Relaxed structures: Cd3ZnSeTe3

Biaxial strain was applied to Cd3ZnSeTe3 in the (10-10) plane. Positive strain is tensile. Indices refer to the conventional cell of the ordered crystal (R3m). The atoms and the rest of the lattice relaxed, so that the only stress is the imposed one.

Cd3ZnSeTe3 (R3m), relaxed in HSE06 (our DFT code):
{"group": "R3m", "cell": {"a": 4.489, "c": 44.109}, "sites": [["Cd", "3a", 0, 0, 0.2559], ["Cd", "3a", 0, 0, 0.5008], ["Cd", "3a", 0, 0, 0.746], ["Se", "3a", 0, 0, 0.9406], ["Te", "3a", 0, 0, 0.1916], ["Te", "3a", 0, 0, 0.4368], ["Te", "3a", 0, 0, 0.6818], ["Zn", "3a", 0, 0, 0.9966]]}

Cd3ZnSeTe3 (R3m), relaxed in r2SCAN+D3(BJ)-ATM (our DFT code):
{"group": "R3m", "cell": {"a": 4.457, "c": 43.857}, "sites": [["Cd", "3a", 0, 0, 0.2561], ["Cd", "3a", 0, 0, 0.5007], ["Cd", "3a", 0, 0, 0.7456], ["Se", "3a", 0, 0, 0.9408], ["Te", "3a", 0, 0, 0.1919], ["Te", "3a", 0, 0, 0.4368], ["Te", "3a", 0, 0, 0.6815], ["Zn", "3a", 0, 0, 0.9966]]}

Cd3ZnSeTe3 (R3m), relaxed in optB88-vdW (CP2K):
{"group": "R3m", "cell": {"a": 4.546, "c": 44.691}, "sites": [["Cd", "3a", 0, 0, 0.2561], ["Cd", "3a", 0, 0, 0.5008], ["Cd", "3a", 0, 0, 0.7456], ["Se", "3a", 0, 0, 0.9408], ["Te", "3a", 0, 0, 0.1917], ["Te", "3a", 0, 0, 0.4367], ["Te", "3a", 0, 0, 0.6815], ["Zn", "3a", 0, 0, 0.9967]]}

Cd3ZnSeTe3 (R3m), -0.75% biaxial strain in the (10-10) plane, relaxed in HSE06 (our DFT code):
{"group": "Cm", "cell": {"a": 7.831, "b": 4.456, "c": 14.809, "beta": 99.81}, "sites": [["Cd", "2a", 0.0003, 0.5, 0.4972], ["Cd", "2a", 0.2444, 0.5, 0.2319], ["Cd", "2a", 0.2549, 0, 0.7618], ["Se", "2a", 0.0588, 0, 0.1787], ["Te", "2a", 0.0628, 0.5, 0.6899], ["Te", "2a", 0.3083, 0.5, 0.4255], ["Te", "2a", 0.3174, 0, 0.955], ["Zn", "2a", 0.0032, 0, 0.01]]}

Cd3ZnSeTe3 (R3m), -0.75% biaxial strain in the (10-10) plane, relaxed in PBEsol (our DFT code):
{"group": "Cm", "cell": {"a": 7.743, "b": 4.404, "c": 14.643, "beta": 99.79}, "sites": [["Cd", "2a", 0.0004, 0.5, 0.4974], ["Cd", "2a", 0.2444, 0.5, 0.2315], ["Cd", "2a", 0.255, 0, 0.7625], ["Se", "2a", 0.0587, 0, 0.1783], ["Te", "2a", 0.0627, 0.5, 0.69], ["Te", "2a", 0.3081, 0.5, 0.4252], ["Te", "2a", 0.3175, 0, 0.9556], ["Zn", "2a", 0.003, 0, 0.0095]]}

Cd3ZnSeTe3 (R3m), -0.75% biaxial strain in the (10-10) plane, relaxed in r2SCAN (our DFT code):
{"group": "Cm", "cell": {"a": 7.814, "b": 4.445, "c": 14.786, "beta": 99.79}, "sites": [["Cd", "2a", 0.0004, 0.5, 0.4973], ["Cd", "2a", 0.2443, 0.5, 0.2312], ["Cd", "2a", 0.2552, 0, 0.7627], ["Se", "2a", 0.0586, 0, 0.1781], ["Te", "2a", 0.0628, 0.5, 0.69], ["Te", "2a", 0.3081, 0.5, 0.4249], ["Te", "2a", 0.3176, 0, 0.9559], ["Zn", "2a", 0.0031, 0, 0.01]]}

Cd3ZnSeTe3 (R3m), -0.75% biaxial strain in the (10-10) plane, relaxed in r2SCAN+D3(BJ)-ATM (our DFT code):
{"group": "Cm", "cell": {"a": 7.778, "b": 4.423, "c": 14.723, "beta": 99.77}, "sites": [["Cd", "2a", 0.0005, 0.5, 0.4974], ["Cd", "2a", 0.2442, 0.5, 0.2311], ["Cd", "2a", 0.2553, 0, 0.7629], ["Se", "2a", 0.0585, 0, 0.1781], ["Te", "2a", 0.0628, 0.5, 0.6899], ["Te", "2a", 0.3081, 0.5, 0.4247], ["Te", "2a", 0.3176, 0, 0.956], ["Zn", "2a", 0.003, 0, 0.0099]]}

Cd3ZnSeTe3 (R3m), -0.75% biaxial strain in the (10-10) plane, relaxed in optB88-vdW (CP2K):
{"group": "Cm", "cell": {"a": 7.933, "b": 4.512, "c": 15.002, "beta": 99.79}, "sites": [["Cd", "2a", 0.2443, 0.5, 0.2313], ["Cd", "2a", 0.2551, 0, 0.7628], ["Cd", "2a", 0.4993, 0, 0.4973], ["Se", "2a", 0.0587, 0, 0.178], ["Te", "2a", 0.0628, 0.5, 0.6901], ["Te", "2a", 0.3071, 0.5, 0.425], ["Te", "2a", 0.3186, 0, 0.956], ["Zn", "2a", 0.0041, 0, 0.0095]]}

Cd3ZnSeTe3 (R3m), -1.5% biaxial strain in the (10-10) plane, relaxed in HSE06 (our DFT code):
{"group": "Cm", "cell": {"a": 7.887, "b": 4.422, "c": 14.688, "beta": 99.63}, "sites": [["Cd", "2a", 0.0015, 0.5, 0.4968], ["Cd", "2a", 0.2447, 0.5, 0.2314], ["Cd", "2a", 0.2557, 0, 0.7615], ["Se", "2a", 0.0582, 0, 0.1792], ["Te", "2a", 0.0623, 0.5, 0.6902], ["Te", "2a", 0.3082, 0.5, 0.4258], ["Te", "2a", 0.3165, 0, 0.9554], ["Zn", "2a", 0.0028, 0, 0.0097]]}

Cd3ZnSeTe3 (R3m), -1.5% biaxial strain in the (10-10) plane, relaxed in PBEsol (our DFT code):
{"group": "Cm", "cell": {"a": 7.802, "b": 4.371, "c": 14.523, "beta": 99.6}, "sites": [["Cd", "2a", 0.0016, 0.5, 0.497], ["Cd", "2a", 0.2449, 0.5, 0.231], ["Cd", "2a", 0.2558, 0, 0.7622], ["Se", "2a", 0.0582, 0, 0.1788], ["Te", "2a", 0.0621, 0.5, 0.6903], ["Te", "2a", 0.308, 0.5, 0.4254], ["Te", "2a", 0.3166, 0, 0.9561], ["Zn", "2a", 0.0028, 0, 0.0092]]}

Cd3ZnSeTe3 (R3m), -1.5% biaxial strain in the (10-10) plane, relaxed in r2SCAN (our DFT code):
{"group": "Cm", "cell": {"a": 7.873, "b": 4.411, "c": 14.665, "beta": 99.58}, "sites": [["Cd", "2a", 0.0017, 0.5, 0.4968], ["Cd", "2a", 0.2447, 0.5, 0.2307], ["Cd", "2a", 0.256, 0, 0.7624], ["Se", "2a", 0.058, 0, 0.1786], ["Te", "2a", 0.0623, 0.5, 0.6903], ["Te", "2a", 0.3081, 0.5, 0.4251], ["Te", "2a", 0.3166, 0, 0.9563], ["Zn", "2a", 0.0026, 0, 0.0098]]}

Cd3ZnSeTe3 (R3m), -1.5% biaxial strain in the (10-10) plane, relaxed in r2SCAN+D3(BJ)-ATM (our DFT code):
{"group": "Cm", "cell": {"a": 7.838, "b": 4.39, "c": 14.601, "beta": 99.55}, "sites": [["Cd", "2a", 0.0018, 0.5, 0.4969], ["Cd", "2a", 0.2447, 0.5, 0.2305], ["Cd", "2a", 0.2561, 0, 0.7626], ["Se", "2a", 0.0579, 0, 0.1786], ["Te", "2a", 0.0623, 0.5, 0.6903], ["Te", "2a", 0.3081, 0.5, 0.4249], ["Te", "2a", 0.3165, 0, 0.9565], ["Zn", "2a", 0.0026, 0, 0.0096]]}

Cd3ZnSeTe3 (R3m), -1.5% biaxial strain in the (10-10) plane, relaxed in optB88-vdW (CP2K):
{"group": "Cm", "cell": {"a": 7.994, "b": 4.478, "c": 14.878, "beta": 99.58}, "sites": [["Cd", "2a", 0.0004, 0.5, 0.4968], ["Cd", "2a", 0.2447, 0.5, 0.2307], ["Cd", "2a", 0.2561, 0, 0.7625], ["Se", "2a", 0.0581, 0, 0.1785], ["Te", "2a", 0.0625, 0.5, 0.6904], ["Te", "2a", 0.307, 0.5, 0.4252], ["Te", "2a", 0.3176, 0, 0.9564], ["Zn", "2a", 0.0037, 0, 0.0093]]}

Cd3ZnSeTe3 (R3m), -2.25% biaxial strain in the (10-10) plane, relaxed in HSE06 (our DFT code):
{"group": "Cm", "cell": {"a": 7.944, "b": 4.388, "c": 14.568, "beta": 99.44}, "sites": [["Cd", "2a", 0.0027, 0.5, 0.4963], ["Cd", "2a", 0.2452, 0.5, 0.2309], ["Cd", "2a", 0.2564, 0, 0.7612], ["Se", "2a", 0.0577, 0, 0.1797], ["Te", "2a", 0.0618, 0.5, 0.6906], ["Te", "2a", 0.3081, 0.5, 0.426], ["Te", "2a", 0.3156, 0, 0.9559], ["Zn", "2a", 0.0025, 0, 0.0094]]}

Cd3ZnSeTe3 (R3m), -2.25% biaxial strain in the (10-10) plane, relaxed in PBEsol (our DFT code):
{"group": "Cm", "cell": {"a": 7.862, "b": 4.338, "c": 14.405, "beta": 99.42}, "sites": [["Cd", "2a", 0.0031, 0.5, 0.4965], ["Cd", "2a", 0.2455, 0.5, 0.2303], ["Cd", "2a", 0.2566, 0, 0.7619], ["Se", "2a", 0.0576, 0, 0.1794], ["Te", "2a", 0.0616, 0.5, 0.6907], ["Te", "2a", 0.3081, 0.5, 0.4257], ["Te", "2a", 0.3153, 0, 0.9567], ["Zn", "2a", 0.0022, 0, 0.0088]]}

Cd3ZnSeTe3 (R3m), -2.25% biaxial strain in the (10-10) plane, relaxed in r2SCAN (our DFT code):
{"group": "Cm", "cell": {"a": 7.933, "b": 4.378, "c": 14.544, "beta": 99.39}, "sites": [["Cd", "2a", 0.003, 0.5, 0.4964], ["Cd", "2a", 0.2452, 0.5, 0.2301], ["Cd", "2a", 0.2568, 0, 0.762], ["Se", "2a", 0.0574, 0, 0.1791], ["Te", "2a", 0.0618, 0.5, 0.6907], ["Te", "2a", 0.3081, 0.5, 0.4254], ["Te", "2a", 0.3156, 0, 0.9568], ["Zn", "2a", 0.0021, 0, 0.0095]]}

Cd3ZnSeTe3 (R3m), -2.25% biaxial strain in the (10-10) plane, relaxed in r2SCAN+D3(BJ)-ATM (our DFT code):
{"group": "Cm", "cell": {"a": 7.899, "b": 4.356, "c": 14.481, "beta": 99.35}, "sites": [["Cd", "2a", 0.0033, 0.5, 0.4964], ["Cd", "2a", 0.2451, 0.5, 0.2299], ["Cd", "2a", 0.2569, 0, 0.7622], ["Se", "2a", 0.0573, 0, 0.1792], ["Te", "2a", 0.0618, 0.5, 0.6907], ["Te", "2a", 0.3081, 0.5, 0.4252], ["Te", "2a", 0.3154, 0, 0.957], ["Zn", "2a", 0.0021, 0, 0.0093]]}

Cd3ZnSeTe3 (R3m), -2.25% biaxial strain in the (10-10) plane, relaxed in optB88-vdW (CP2K):
{"group": "Cm", "cell": {"a": 8.056, "b": 4.444, "c": 14.755, "beta": 99.37}, "sites": [["Cd", "2a", 0.0021, 0.5, 0.4964], ["Cd", "2a", 0.2447, 0.5, 0.2302], ["Cd", "2a", 0.2566, 0, 0.7621], ["Se", "2a", 0.0571, 0, 0.1791], ["Te", "2a", 0.0618, 0.5, 0.6908], ["Te", "2a", 0.3073, 0.5, 0.4255], ["Te", "2a", 0.3168, 0, 0.9569], ["Zn", "2a", 0.0036, 0, 0.009]]}

Cd3ZnSeTe3 (R3m), -2.25% biaxial strain in the (10-10) plane, other dimensions held, relaxed in HSE06 (our DFT code):
{"group": "Cm", "cell": {"a": 7.776, "b": 4.388, "c": 14.604, "beta": 100.22}, "sites": [["Cd", "2a", 0.0018, 0.5, 0.497], ["Cd", "2a", 0.2464, 0.5, 0.2312], ["Cd", "2a", 0.2554, 0, 0.7622], ["Se", "2a", 0.0594, 0, 0.1791], ["Te", "2a", 0.0613, 0.5, 0.6901], ["Te", "2a", 0.3076, 0.5, 0.4252], ["Te", "2a", 0.3157, 0, 0.9557], ["Zn", "2a", 0.0025, 0, 0.0095]]}

Cd3ZnSeTe3 (R3m), -2.25% biaxial strain in the (10-10) plane, other dimensions held, relaxed in PBEsol (our DFT code):
{"group": "Cm", "cell": {"a": 7.686, "b": 4.338, "c": 14.441, "beta": 100.22}, "sites": [["Cd", "2a", 0.0019, 0.5, 0.4973], ["Cd", "2a", 0.2467, 0.5, 0.2306], ["Cd", "2a", 0.2556, 0, 0.7629], ["Se", "2a", 0.0595, 0, 0.1788], ["Te", "2a", 0.0611, 0.5, 0.6902], ["Te", "2a", 0.3074, 0.5, 0.4248], ["Te", "2a", 0.3156, 0, 0.9564], ["Zn", "2a", 0.0022, 0, 0.0089]]}

Cd3ZnSeTe3 (R3m), -2.25% biaxial strain in the (10-10) plane, other dimensions held, relaxed in r2SCAN (our DFT code):
{"group": "Cm", "cell": {"a": 7.757, "b": 4.378, "c": 14.582, "beta": 100.21}, "sites": [["Cd", "2a", 0.002, 0.5, 0.4972], ["Cd", "2a", 0.2466, 0.5, 0.2305], ["Cd", "2a", 0.2556, 0, 0.763], ["Se", "2a", 0.0594, 0, 0.1785], ["Te", "2a", 0.0611, 0.5, 0.6901], ["Te", "2a", 0.3075, 0.5, 0.4246], ["Te", "2a", 0.3157, 0, 0.9566], ["Zn", "2a", 0.0022, 0, 0.0095]]}

Cd3ZnSeTe3 (R3m), -2.25% biaxial strain in the (10-10) plane, other dimensions held, relaxed in r2SCAN+D3(BJ)-ATM (our DFT code):
{"group": "Cm", "cell": {"a": 7.719, "b": 4.356, "c": 14.52, "beta": 100.21}, "sites": [["Cd", "2a", 0.2444, 0.5, 0.2367], ["Cd", "2a", 0.2534, 0, 0.7697], ["Cd", "2a", 0.4976, 0, 0.5027], ["Se", "2a", 0.4406, 0.5, 0.8215], ["Te", "2a", 0.1845, 0.5, 0.0432], ["Te", "2a", 0.1923, 0, 0.5756], ["Te", "2a", 0.4391, 0, 0.3099], ["Zn", "2a", 0.498, 0.5, 0.9907]]}

Cd3ZnSeTe3 (R3m), -2.25% biaxial strain in the (10-10) plane, other dimensions held, relaxed in optB88-vdW (CP2K):
{"group": "Cm", "cell": {"a": 7.874, "b": 4.444, "c": 14.795, "beta": 100.22}, "sites": [["Cd", "2a", 0.0003, 0.5, 0.4971], ["Cd", "2a", 0.2469, 0.5, 0.2305], ["Cd", "2a", 0.2551, 0, 0.7631], ["Se", "2a", 0.0598, 0, 0.1786], ["Te", "2a", 0.0608, 0.5, 0.6902], ["Te", "2a", 0.3062, 0.5, 0.4246], ["Te", "2a", 0.3172, 0, 0.9567], ["Zn", "2a", 0.0038, 0, 0.0092]]}
